Computed properties of La2SbTe (R3m)

This crystal was derived from Y2SbTe (R3m) by replacing Y by La.

Method
The geometry is from r2SCAN (our DFT code, 500 eV cutoff) under symmetry constraints. Values from the hybrid HSE06 (our DFT code) follow a separate relaxation.

Computing times, on virtual CPUs of a shared AMD EPYC server
Method | k-points | One run
r2SCAN (our DFT code) | 10×10×10 | 86 s on 1 CPU
rSCAN (VASP) | 10×10×10 | not given
HSE06 (our DFT code) | 8×8×8 | 48 s on 8 CPUs
One run is the wall time to compute the 4-atom cell from scratch, at fixed geometry with those k-points, plus any analysis of its bands, orbitals and charges, which differs between methods.

The plasma energy is the unscreened one, from the bands' slopes on the Fermi surface, which was sampled on a fine grid of its own, and not on the k-mesh. It is not the plasmon's energy, which is shifted by transitions between bands. Among metals that have been measured, Drude fits to optical data mostly come within 10% of such values for simple and noble metals. They are up to about 40% lower for transition metals and their compounds, and lower still for strongly correlated ones. The mean over directions is a root mean square, and can be far from the value in any one direction: here the values in the basal plane and along c differ by a factor of up to 1.5. The resistivity is only the part that phonons cause in a perfect, ordered crystal, by the Boltzmann equation with harmonic phonons and no thermal expansion. In tests, half of 74 compounds measured 1.1 to 2 times r2SCAN's value, or 1.2 to 2.1 times PBEsol's, in part from their defects. A quarter measured more, carbides often several times as much, and a few about a third less than was computed. The mean over directions is the inverse of the mean conductivity, and is near a polycrystal's value. HSE06 tends to make a metal's bands too wide and its moments too large, so a GGA is often nearer to measurement.

Structure
The crystal is trigonal (R3m). Its primitive cell in POSCAR format:
La2SbTe
1.0
-4.5135 0 0
2.2567 -3.9088 0
2.2567 1.3029 7.991
La Sb Te
2 1 1
Direct
0.0003 0.0001 0.0004
0.6439 0.8219 0.4658
0.8241 0.4121 0.2362
0.4862 0.2431 0.7292

Stability
At 0 K, r2SCAN finds no imaginary vibration in a supercell of 256 atoms.

Properties
Property | r2SCAN | HSE06
Formation energy (eV/atom) | −1.647 | −1.641
Volume per atom (Å³) | 35.24 | 34.79
Resistivity from phonons at 300 K (mean over directions), in μΩ cm | 67.9 | n/a
Drude plasma energy (mean over directions), in eV | 2.63 | n/a

It has no band gap in r2SCAN, and the states at the Fermi level are mainly La d. It has none in HSE06 either.